Relaxed structures: ScMnPt2

One point defect at a time was put into ScMnPt2: Sc vacancy; Mn-on-Sc antisite; Mn vacancy. The perfect cell has 32 atoms. Its lattice was held, and the atoms relaxed.

ScMnPt2 (P4/mmm), spin-polarized, relaxed in r2SCAN+rVV10:
{"group": "P4/mmm", "cell": {"a": 4.099, "c": 3.733}, "sites": [["Mn", "1c", 0.5, 0.5, 0], ["Pt", "2e", 0, 0.5, 0.5], ["Sc", "1a", 0, 0, 0]]}

A neutral Sc vacancy in ScMnPt2 (P4/mmm), 32-atom cell, spin-polarized, relaxed in r2SCAN:
{"group": "I4/mmm", "cell": {"a": 8.237, "c": 14.97}, "sites": [["Mn", "8f", 0.25, 0.25, 0.25], ["Mn", "8h", 0.2355, 0.2355, 0], ["Pt", "16n", 0, 0.2478, 0.1263], ["Pt", "16n", 0, 0.2498, 0.3773], ["Sc", "2b", 0, 0, 0.5], ["Sc", "4c", 0, 0.5, 0], ["Sc", "4d", 0, 0.5, 0.25], ["Sc", "4e", 0, 0, 0.2519]]}

A neutral Sc vacancy in ScMnPt2 (P4/mmm), 32-atom cell, spin-polarized, relaxed in PBEsol:
{"group": "I4/mmm", "cell": {"a": 8.123, "c": 14.897}, "sites": [["Mn", "8f", 0.25, 0.25, 0.25], ["Mn", "8h", 0.2375, 0.2375, 0], ["Pt", "16n", 0, 0.247, 0.1248], ["Pt", "16n", 0, 0.2499, 0.3769], ["Sc", "2b", 0, 0, 0.5], ["Sc", "4c", 0, 0.5, 0], ["Sc", "4d", 0, 0.5, 0.25], ["Sc", "4e", 0, 0, 0.2514]]}

A neutral Sc vacancy in ScMnPt2 (P4/mmm), 32-atom cell, spin-polarized, relaxed in r2SCAN+rVV10:
{"group": "I4/mmm", "cell": {"a": 8.197, "c": 14.934}, "sites": [["Mn", "8f", 0.25, 0.25, 0.25], ["Mn", "8h", 0.2357, 0.2357, 0], ["Pt", "16n", 0, 0.2475, 0.126], ["Pt", "16n", 0, 0.2499, 0.3773], ["Sc", "2b", 0, 0, 0.5], ["Sc", "4c", 0, 0.5, 0], ["Sc", "4d", 0, 0.5, 0.25], ["Sc", "4e", 0, 0, 0.252]]}

A neutral Mn-on-Sc antisite in ScMnPt2 (P4/mmm), 32-atom cell, spin-polarized, relaxed in r2SCAN:
{"group": "I4/mmm", "cell": {"a": 8.237, "c": 14.97}, "sites": [["Mn", "2a", 0, 0, 0], ["Mn", "8f", 0.25, 0.25, 0.25], ["Mn", "8h", 0.2468, 0.2468, 0], ["Pt", "16n", 0, 0.249, 0.1243], ["Pt", "16n", 0, 0.2498, 0.3757], ["Sc", "2b", 0, 0, 0.5], ["Sc", "4c", 0, 0.5, 0], ["Sc", "4d", 0, 0.5, 0.25], ["Sc", "4e", 0, 0, 0.25]]}

A neutral Mn-on-Sc antisite in ScMnPt2 (P4/mmm), 32-atom cell, spin-polarized, relaxed in PBEsol:
{"group": "I4/mmm", "cell": {"a": 8.123, "c": 14.897}, "sites": [["Mn", "2a", 0, 0, 0], ["Mn", "8f", 0.25, 0.25, 0.25], ["Mn", "8h", 0.2471, 0.2471, 0], ["Pt", "16n", 0, 0.2482, 0.1236], ["Pt", "16n", 0, 0.2501, 0.3755], ["Sc", "2b", 0, 0, 0.5], ["Sc", "4c", 0, 0.5, 0], ["Sc", "4d", 0, 0.5, 0.25], ["Sc", "4e", 0, 0, 0.2501]]}

A neutral Mn-on-Sc antisite in ScMnPt2 (P4/mmm), 32-atom cell, spin-polarized, relaxed in r2SCAN+rVV10:
{"group": "I4/mmm", "cell": {"a": 8.197, "c": 14.934}, "sites": [["Mn", "2a", 0, 0, 0], ["Mn", "8f", 0.25, 0.25, 0.25], ["Mn", "8h", 0.2469, 0.2469, 0], ["Pt", "16n", 0, 0.2489, 0.1242], ["Pt", "16n", 0, 0.2498, 0.3756], ["Sc", "2b", 0, 0, 0.5], ["Sc", "4c", 0, 0.5, 0], ["Sc", "4d", 0, 0.5, 0.25], ["Sc", "4e", 0, 0, 0.25]]}

A neutral Mn vacancy in ScMnPt2 (P4/mmm), 32-atom cell, spin-polarized, relaxed in r2SCAN:
{"group": "I4/mmm", "cell": {"a": 8.237, "c": 14.97}, "sites": [["Mn", "2b", 0, 0, 0.5], ["Mn", "4c", 0, 0.5, 0], ["Mn", "4d", 0, 0.5, 0.25], ["Mn", "4e", 0, 0, 0.2528], ["Pt", "16n", 0, 0.25, 0.3786], ["Pt", "16n", 0, 0.2501, 0.1291], ["Sc", "8f", 0.25, 0.25, 0.25], ["Sc", "8h", 0.234, 0.234, 0]]}

A neutral Mn vacancy in ScMnPt2 (P4/mmm), 32-atom cell, spin-polarized, relaxed in PBEsol:
{"group": "I4/mmm", "cell": {"a": 8.123, "c": 14.897}, "sites": [["Mn", "2a", 0, 0, 0], ["Mn", "4c", 0, 0.5, 0], ["Mn", "4d", 0, 0.5, 0.25], ["Mn", "4e", 0, 0, 0.2476], ["Pt", "16n", 0, 0.2499, 0.1214], ["Pt", "16n", 0, 0.2502, 0.3709], ["Sc", "8f", 0.25, 0.25, 0.25], ["Sc", "8h", 0.2348, 0.2348, 0.5]]}

A neutral Mn vacancy in ScMnPt2 (P4/mmm), 32-atom cell, spin-polarized, relaxed in r2SCAN+rVV10:
{"group": "I4/mmm", "cell": {"a": 8.197, "c": 14.934}, "sites": [["Mn", "2a", 0, 0, 0], ["Mn", "4c", 0, 0.5, 0], ["Mn", "4d", 0, 0.5, 0.25], ["Mn", "4e", 0, 0, 0.2472], ["Pt", "16n", 0, 0.2499, 0.371], ["Pt", "16n", 0, 0.25, 0.1214], ["Sc", "8f", 0.25, 0.25, 0.25], ["Sc", "8h", 0.234, 0.234, 0.5]]}
